Relaxed structures: KPrS2

Biaxial strain was applied to KPrS2 in the (0001) plane. Positive strain is tensile. The atoms and the rest of the lattice relaxed, so that the only stress is the imposed one.

KPrS2 (R-3m), -1.6% biaxial strain in the (0001) plane, spin-polarized, relaxed in PBEsol (VASP):
{"group": "R-3m", "cell": {"a": 4.057, "c": 22.03}, "sites": [["K", "3a", 0, 0, 0], ["Pr", "3b", 0, 0, 0.5], ["S", "6c", 0, 0, 0.236]]}

KPrS2 (R-3m), +1.6% biaxial strain in the (0001) plane, spin-polarized, relaxed in PBEsol (VASP):
{"group": "R-3m", "cell": {"a": 4.189, "c": 21.471}, "sites": [["K", "3a", 0, 0, 0], ["Pr", "3b", 0, 0, 0.5], ["S", "6c", 0, 0, 0.2347]]}
